FePd3 (Pmmm)

The starting structure is that of CoPt (P4/mmm), with Co replaced by equal parts of Fe and Pd and Pt replaced by Pd in one ordered arrangement.

Structure relaxed by PBE in a DFT program. Relaxed separately: the machine-learned potential MACE-MPA-0.

Computing times, on virtual CPUs of a shared Intel Xeon (Granite Rapids) server
Method | k-points | One run
PBE | 14×10×7 | 63 s on 4 CPUs
MACE-MPA-0 | n/a | under 1 s on 1 CPU
One run is the wall time to compute the 4-atom cell from scratch, at fixed geometry with those k-points, plus any analysis of its bands, orbitals and charges, which differs between methods.

Bulk FePd3 was computed with parallel spins. At its relaxed geometry under PBE, the lower of two antiparallel starts ends about 35 meV per magnetic atom higher, and no other order was tried.

The crystal is orthorhombic (Pmmm). Its primitive cell in JSON:
{"lattice_angstrom": [[2.7641, 0.0, 0.0], [0.0, 3.8017, 0.0], [0.0, 0.0, 5.5914]], "species": ["Fe", "Pd", "Pd", "Pd"], "fractional": [[0.0, 0.0, 0.0], [0.5, 0.5, 0.2402], [0.0, 0.0, 0.5], [0.5, 0.5, 0.7598]]}

Property | Method and value
Formation energy (eV/atom) | PBE gives −0.084, MACE-MPA-0 gives −0.082
Spin moment per atom (μB) | PBE gives 1.01
Volume per atom (Å³) | PBE gives 14.69, MACE-MPA-0 gives 14.79
Bulk modulus (GPa) | PBE gives 168, MACE-MPA-0 gives 165

It has no band gap in PBE, and the states at the Fermi level are mainly Pd d and Fe d.

The measured bulk modulus is 176.8 GPa (Ridley et al., 2019; on samples of about this composition whose sites are disordered), while PBE gives 168 GPa. The measured saturation moment per atom is 1.004 μB (quoted by Burzo et al., 2010; on samples of about this composition whose sites are disordered; it includes the orbital moment), while PBE gives 1.01 μB. The measured ordered moment of Fe is 2.98 μB (quoted by Burzo et al., 2010; on samples of about this composition whose sites are disordered; it includes the orbital moment), while PBE gives 3.24 μB.

At 0 K, PBE finds no imaginary vibration at the zone centre.